Relaxed structures: GeSb2Se2Te2

In a sheet of GeSb2Se2Te2, every Sb atom was replaced by Sc or Bi. Each began in the structure of GeSb2Se2Te2, and the atoms and the in-plane lattice relaxed within its symmetry.

A sheet of GeSb2Se2Te2, relaxed in rev-vdW-DF2 (VASP):
7
Lattice="2.0585 3.5655 0 -4.1171 0 0 0 0 23.7003" pbc="T T F"
Se 0 0 6.451
Ge -2.059 1.188 7.658
Te 0 2.377 9.943
Sb 0 0 11.751
Se -2.059 1.188 13.613
Sb 0 2.377 15.455
Te 0 0 17.25

A sheet of GeSc2Se2Te2, relaxed in rev-vdW-DF2 (VASP):
7
Lattice="1.9569 3.3894 0 -3.9138 0 0 0 0 23.7778" pbc="T T F"
Se 0 0 6.453
Ge -1.957 1.13 7.781
Te 0 2.26 10.265
Sc 0 0 11.995
Se -1.957 1.13 13.635
Sc 0 2.26 15.338
Te 0 0 17.015

A sheet of GeBi2Se2Te2, relaxed in rev-vdW-DF2 (VASP):
7
Lattice="2.0935 3.6261 0 -4.187 0 0 0 0 24.5309" pbc="T T F"
Se 0 0 6.836
Ge -2.094 1.209 8.001
Te 0 2.417 10.267
Bi 0 0 12.121
Se -2.094 1.209 14.054
Bi 0 2.417 15.975
Te 0 0 17.811
